Relaxed structures: Ge3Si13

One point defect at a time was put into Ge3Si13: Si vacancy (site 2 of 7); Si vacancy (site 3 of 7). The perfect cell has 32 atoms. Its lattice was held, and the atoms relaxed.

A neutral Si vacancy (site 2 of 7) in Ge3Si13 (P1), 32-atom cell, relaxed in r2SCAN:
31
Lattice="6.1263 -2.7409 -0.0018 1.2224 2.7409 9.806 -6.1263 -8.2226 0.0018" pbc="T T T"
Si 0.059 -9.613 0.001
Si -1.829 -5.439 0.583
Si 4.309 -2.695 0.571
Si 2.482 -6.753 1.138
Si 2.434 -1.409 1.23
Si 0.665 -8.183 1.779
Si 0.597 -2.788 1.876
Ge -1.239 -6.854 2.448
Ge 4.872 -4.078 2.466
Si -3.132 -8.211 3.046
Si 3.03 -5.495 3.063
Si -4.931 -6.807 3.648
Si 1.168 -4.197 3.736
Si 5.459 -2.627 4.348
Si -0.632 -5.664 4.457
Ge -2.466 -4.155 4.931
Ge 3.581 -1.206 5.025
Si 1.77 -2.726 5.492
Si -4.304 -5.574 5.556
Si -0.044 -1.35 6.125
Si -0.068 -7.121 6.384
Si -1.836 -2.748 6.768
Ge 2.649 1.103 7.215
Ge 2.436 -4.082 7.355
Si 0.616 0.035 7.927
Si 0.6 -5.526 8.009
Si 5.028 -1.079 8.343
Si -1.227 -4.137 8.604
Si 3.146 -2.545 9.086
Si -3.041 -5.572 9.15
Si 1.22 -1.324 9.778

A neutral Si vacancy (site 2 of 7) in Ge3Si13 (P1), 32-atom cell, relaxed in PBEsol:
31
Lattice="6.1167 -2.7358 0 1.2234 2.7358 9.7893 -6.1167 -8.2074 0" pbc="T T T"
Si 0.06 -9.599 0.005
Si 4.292 -2.695 0.548
Si -1.823 -5.42 0.576
Si 2.482 -6.717 1.112
Si 2.429 -1.416 1.24
Si 0.676 -8.157 1.77
Si 0.59 -2.794 1.883
Ge -1.233 -6.837 2.446
Ge 4.857 -4.07 2.457
Si -3.119 -8.201 3.054
Si 3.021 -5.493 3.061
Si -4.915 -6.788 3.642
Si 1.155 -4.207 3.745
Si 5.449 -2.612 4.335
Si -0.634 -5.689 4.485
Ge -2.466 -4.16 4.931
Ge 3.604 -1.166 5.072
Si 1.781 -2.711 5.476
Si -4.3 -5.582 5.574
Si -0.038 -1.341 6.109
Si -0.122 -7.185 6.424
Si -1.828 -2.742 6.758
Ge 2.713 1.049 7.198
Ge 2.427 -4.075 7.34
Si 0.613 0.067 7.898
Si 0.591 -5.53 7.991
Si 5.013 -0.994 8.234
Si -1.226 -4.136 8.595
Si 3.154 -2.504 9.04
Si -3.04 -5.572 9.136
Si 1.218 -1.302 9.746

A neutral Si vacancy (site 3 of 7) in Ge3Si13 (P1), 32-atom cell, relaxed in r2SCAN:
31
Lattice="6.1263 -2.7409 -0.0018 1.2224 2.7409 9.806 -6.1263 -8.2226 0.0018" pbc="T T T"
Si -0.009 -9.5 0.141
Si -0.045 -4.318 0.192
Si 4.31 -2.726 0.633
Ge -1.972 -5.85 0.965
Si 2.461 -1.377 1.246
Si 2.396 -6.919 1.35
Si 0.667 -2.824 1.894
Si 0.447 -8.021 2.063
Ge -1.18 -1.407 2.49
Si -2.974 -7.974 2.837
Si 3.102 -5.542 3.124
Si -4.888 -6.817 3.682
Si 1.278 -4.178 3.738
Si -0.457 -5.713 4.229
Si 5.582 -2.749 4.329
Ge 3.751 -1.232 4.797
Ge -2.342 -4.294 4.906
Si 1.88 -2.703 5.488
Si -4.267 -5.585 5.587
Si 0.07 -6.914 6.192
Si 0.023 -1.406 6.178
Si -1.768 -2.823 6.78
Si 4.353 -0.043 6.811
Ge 2.499 -4.125 7.362
Ge 2.427 1.259 7.472
Si 0.62 -5.507 8.025
Si 0.57 -0.171 8.124
Si -1.244 -4.192 8.64
Si 4.919 -1.432 8.656
Si -3.119 -5.477 9.271
Si 3.086 -2.803 9.295

A neutral Si vacancy (site 3 of 7) in Ge3Si13 (P1), 32-atom cell, relaxed in PBEsol:
31
Lattice="6.1167 -2.7358 0 1.2234 2.7358 9.7893 -6.1167 -8.2074 0" pbc="T T T"
Si -0.006 -9.452 0.159
Si -0.048 -4.328 0.208
Si 4.31 -2.71 0.63
Ge -1.958 -5.88 1.019
Si 2.468 -1.361 1.254
Si 2.385 -6.927 1.358
Si 0.677 -2.819 1.893
Si 0.376 -7.936 2.095
Ge -1.176 -1.404 2.483
Si -2.928 -7.91 2.812
Si 3.098 -5.539 3.121
Si -4.878 -6.786 3.652
Si 1.262 -4.19 3.73
Si -0.471 -5.773 4.149
Si 5.582 -2.734 4.318
Ge 3.745 -1.212 4.773
Ge -2.322 -4.314 4.887
Si 1.878 -2.695 5.464
Si -4.262 -5.584 5.577
Si 0.067 -6.901 6.166
Si 0.028 -1.398 6.163
Si -1.755 -2.826 6.759
Si 4.348 -0.046 6.805
Ge 2.503 -4.117 7.337
Ge 2.421 1.254 7.475
Si 0.621 -5.493 8.003
Si 0.568 -0.186 8.126
Si -1.233 -4.177 8.633
Si 4.915 -1.433 8.649
Si -3.117 -5.449 9.266
Si 3.088 -2.811 9.286
